Relaxed structures: TaCrAlC

The amount of Ti in TaCrAlC was varied, by putting it in place of one Ta atom in cells of 32 and 16 atoms. In each cell the atoms and the lattice relaxed.

TaCrAlC (P-3m1), relaxed in PBEsol (VASP):
{"group": "P-3m1", "cell": {"a": 2.967, "c": 13.153}, "sites": [["Al", "2d", "1/3", "2/3", 0.7716], ["C", "1a", 0, 0, 0], ["C", "1b", 0, 0, 0.5], ["Cr", "2d", "1/3", "2/3", 0.076], ["Ta", "2d", "1/3", "2/3", 0.4018]]}

Ti substituting for Ta in TaCrAlC (P-3m1), 12.5% Ti, relaxed in r2SCAN (VASP):
{"group": "P3m1", "cell": {"a": 5.952, "c": 13.169}, "sites": [["Al", "1a", 0, 0, 0.7712], ["Al", "1c", "2/3", "1/3", 0.2294], ["Al", "3d", 0.165, 0.33, 0.2297], ["Al", "3d", 0.5, 0, 0.7711], ["C", "1b", "1/3", "2/3", 0.0003], ["C", "1b", "1/3", "2/3", 0.4996], ["C", "3d", 0.3312, 0.1656, 0.4983], ["C", "3d", 0.3333, 0.1666, 0.0002], ["Cr", "1a", 0, 0, 0.0773], ["Cr", "1c", "2/3", "1/3", 0.923], ["Cr", "3d", 0, 0.5, 0.0772], ["Cr", "3d", 0.1668, 0.3335, 0.923], ["Ta", "1c", "2/3", "1/3", 0.5981], ["Ta", "3d", 0.1664, 0.3327, 0.5974], ["Ta", "3d", 0.5005, 0.0009, 0.4017], ["Ti", "1a", 0, 0, 0.4049]]}

Ti substituting for Ta in TaCrAlC (P-3m1), 12.5% Ti, relaxed in PBEsol (VASP):
{"group": "P3m1", "cell": {"a": 5.926, "c": 13.131}, "sites": [["Al", "1a", 0, 0, 0.7713], ["Al", "1c", "2/3", "1/3", 0.2293], ["Al", "3d", 0.1651, 0.3302, 0.2297], ["Al", "3d", 0.5001, 0.0002, 0.7712], ["C", "1b", "1/3", "2/3", 0.0003], ["C", "1b", "1/3", "2/3", 0.4996], ["C", "3d", 0.3308, 0.1654, 0.4983], ["C", "3d", 0.3333, 0.1666, 0.0002], ["Cr", "1a", 0, 0, 0.0765], ["Cr", "1c", "2/3", "1/3", 0.9239], ["Cr", "3d", 0.0001, 0.5, 0.0764], ["Cr", "3d", 0.1668, 0.3335, 0.9239], ["Ta", "1c", "2/3", "1/3", 0.5975], ["Ta", "3d", 0.1664, 0.3327, 0.5971], ["Ta", "3d", 0.5004, 0.0008, 0.402], ["Ti", "1a", 0, 0, 0.4054]]}

Ti substituting for Ta in TaCrAlC (P-3m1), 25% Ti, relaxed in r2SCAN (VASP):
16
Lattice="2.9702 0 0 -1.4851 2.5723 0 0 0 26.3611" pbc="T T T"
C 0 0 0.033
Cr 0 1.715 1.042
Al 1.485 0.857 3.069
Ti 0 1.715 5.354
C 0 0 6.524
Ta 1.485 0.857 7.839
Al 0 1.715 10.137
Cr 1.485 0.857 12.136
C 0 0 13.155
Cr 0 1.715 14.174
Al 1.485 0.857 16.176
Ta 0 1.715 18.473
C 0 0 19.775
Ta 1.485 0.857 21.077
Al 0 1.715 23.373
Cr 1.485 0.857 25.371

Ti substituting for Ta in TaCrAlC (P-3m1), 25% Ti, relaxed in PBEsol (VASP):
16
Lattice="2.9576 0 0 -1.4788 2.5613 0 0 0 26.2652" pbc="T T T"
C 0 0 0.034
Cr 0 1.708 1.031
Al 1.479 0.854 3.062
Ti 0 1.708 5.337
C 0 0 6.496
Ta 1.479 0.854 7.801
Al 0 1.708 10.099
Cr 1.479 0.854 12.102
C 0 0 13.106
Cr 0 1.708 14.11
Al 1.479 0.854 16.117
Ta 0 1.708 18.41
C 0 0 19.703
Ta 1.479 0.854 20.997
Al 0 1.708 23.29
Cr 1.479 0.854 25.293
